Cubic Mg3ZnSe4 from first principles

Mg3ZnSe4 was derived from ZnSe (F-43m) by replacing 75% of the Zn by Mg in an ordered pattern.

Method
We optimised the atoms and lattice with plane-wave PBE in VASP, keeping the symmetry. We then ran the hybrid HSE06@PBE (GPAW) on the result. For comparison we relaxed it with the machine-learned potential PET-OMAD-S.

Computing times, on virtual CPUs of a shared server
Method | k-points | One run
PBE (VASP) | 5×5×5 | not given
HSE06@PBE (GPAW) | 3×3×3 | 1.9 min on 2 CPUs
PET-OMAD-S | n/a | under 1 s on 1 CPU
One run is the wall time to compute the 8-atom cell from scratch, at fixed geometry with those k-points, plus any analysis of its bands, orbitals and charges, which differs between methods.

Structure
The crystal is cubic, P-43m (No. 215), with a = 5.930 Å. Its sites are Mg 3d (0, 0, 1/2); Zn 1b (1/2, 1/2, 1/2); Se 4e (0.256, 0.256, 0.744). Mg has 4 Se at 2.59 Å; Zn has 4 Se at 2.51 Å.

Properties
Property | Method and value
Band gap (eV) | PBE gives 2.08, HSE06@PBE gives 2.98
Formation energy (eV/atom) | PBE gives −1.108, PET-OMAD-S gives −1.067
Volume per atom (Å³) | PBE gives 26.07, PET-OMAD-S gives 25.18
Mean static permittivity | PBE gives 8.1
Bulk modulus (GPa) | PBE gives 48, PET-OMAD-S gives 49
Harmonic-mean electron mass (m_e) | PBE gives 0.169
Harmonic-mean hole mass (m_e) | PBE gives 0.43
Long-wavelength refractive index | PBE gives 2.28
Shear modulus (GPa) | PBE gives 18, PET-OMAD-S gives 16
Debye temperature from elasticity (K) | PBE gives 253, PET-OMAD-S gives 233

In PBE the gap is direct in this ordered cell; the valence edge is mainly Se p.

Stability
At 0 K, PBE finds no imaginary vibration at the zone centre. Its PBE energy of mixing from ZnSe and MgSe in the F-43m structure is +10 meV/atom.